Relaxed structures: GaAlNP

Biaxial strain was applied to GaAlNP in the (0001) plane. Positive strain is tensile. The atoms and the rest of the lattice relaxed, so that the only stress is the imposed one.

GaAlNP (P3m1), relaxed in PBE:
{"group": "P3m1", "cell": {"a": 3.519, "c": 11.7}, "sites": [["Al", "1b", "1/3", "2/3", 0.0242], ["Al", "1c", "2/3", "1/3", 0.2276], ["Ga", "1b", "1/3", "2/3", 0.5185], ["Ga", "1c", "2/3", "1/3", 0.7352], ["N", "1b", "1/3", "2/3", 0.1873], ["N", "1b", "1/3", "2/3", 0.6873], ["P", "1c", "2/3", "1/3", 0.4313], ["P", "1c", "2/3", "1/3", 0.9386]]}

GaAlNP (P3m1), -0.8% biaxial strain in the (0001) plane, relaxed in PBE:
{"group": "P3m1", "cell": {"a": 3.491, "c": 11.742}, "sites": [["Al", "1b", "1/3", "2/3", 0.0246], ["Al", "1c", "2/3", "1/3", 0.228], ["Ga", "1b", "1/3", "2/3", 0.519], ["Ga", "1c", "2/3", "1/3", 0.7355], ["N", "1b", "1/3", "2/3", 0.1872], ["N", "1b", "1/3", "2/3", 0.6872], ["P", "1c", "2/3", "1/3", 0.4308], ["P", "1c", "2/3", "1/3", 0.9379]]}

GaAlNP (P3m1), +0.8% biaxial strain in the (0001) plane, relaxed in PBE:
{"group": "P3m1", "cell": {"a": 3.548, "c": 11.659}, "sites": [["Al", "1b", "1/3", "2/3", 0.0239], ["Al", "1c", "2/3", "1/3", 0.2273], ["Ga", "1b", "1/3", "2/3", 0.5179], ["Ga", "1c", "2/3", "1/3", 0.735], ["N", "1b", "1/3", "2/3", 0.1874], ["N", "1b", "1/3", "2/3", 0.6875], ["P", "1c", "2/3", "1/3", 0.4318], ["P", "1c", "2/3", "1/3", 0.9393]]}

GaAlNP (P3m1), +1.6% biaxial strain in the (0001) plane, relaxed in PBE:
{"group": "P3m1", "cell": {"a": 3.576, "c": 11.618}, "sites": [["Al", "1b", "1/3", "2/3", 0.0235], ["Al", "1c", "2/3", "1/3", 0.227], ["Ga", "1b", "1/3", "2/3", 0.5174], ["Ga", "1c", "2/3", "1/3", 0.7347], ["N", "1b", "1/3", "2/3", 0.1875], ["N", "1b", "1/3", "2/3", 0.6876], ["P", "1c", "2/3", "1/3", 0.4322], ["P", "1c", "2/3", "1/3", 0.94]]}

GaAlNP (P3m1), +1.6% biaxial strain in the (0001) plane, other dimensions held, relaxed in PBE:
{"group": "P3m1", "cell": {"a": 3.576, "c": 11.7}, "sites": [["Al", "1b", "1/3", "2/3", 0.0236], ["Al", "1c", "2/3", "1/3", 0.2273], ["Ga", "1b", "1/3", "2/3", 0.5177], ["Ga", "1c", "2/3", "1/3", 0.735], ["N", "1b", "1/3", "2/3", 0.187], ["N", "1b", "1/3", "2/3", 0.6872], ["P", "1c", "2/3", "1/3", 0.4322], ["P", "1c", "2/3", "1/3", 0.9399]]}
